Au4Cu4Sn (I4/m)

The starting structure is a calculated one from the Alexandria database (agm003596552).

Structure relaxed by PBEsol in the program VASP. Relaxed separately: the machine-learned potential PET-OMAD-S.

Computing times, on virtual CPUs of a shared Intel Xeon server
Method | k-points | One run
PBEsol (VASP) | 8×8×8 | 7.1 min on 1 CPU
r2SCAN (VASP) | 8×8×8 | 4.8 min on 12 CPUs
PET-OMAD-S | n/a | under 1 s on 1 CPU
One run is the wall time to compute the 9-atom cell from scratch, at fixed geometry with those k-points, plus any analysis of its bands, orbitals and charges, which differs between methods.

PBEsol: This metal's shear constants change too much with the k-mesh or smearing to give. The density of states is a broadened average over interpolated bands, and can be 20% or more from the value at the Fermi level itself.

The crystal is tetragonal (I4/m). Its primitive cell in JSON:
{"lattice_angstrom": [[-3.993, 3.993, 2.171], [3.993, -3.993, 2.171], [3.993, 3.993, -2.171]], "species": ["Cu", "Cu", "Cu", "Cu", "Sn", "Au", "Au", "Au", "Au"], "fractional": [[0.0378, 0.3575, 0.3953], [0.9622, 0.6425, 0.6047], [0.6425, 0.0378, 0.6803], [0.3575, 0.9622, 0.3197], [0.0, 0.0, 0.0], [0.2899, 0.6391, 0.9291], [0.7101, 0.3609, 0.0709], [0.3609, 0.2899, 0.6508], [0.6391, 0.7101, 0.3492]]}

Property | PBEsol | PET-OMAD-S
Formation energy (eV/atom) | −0.016 | −0.004
Volume per atom (Å³) | 15.38 | 15.28
Bulk modulus (GPa) | 136 | 128
Density of states at E_F (states/eV per atom) | 0.30 | n/a
Highest phonon at Γ (cm⁻¹) | 239 | 205

It has no band gap in PBEsol.

At 0 K, PBEsol finds no imaginary vibration at the zone centre.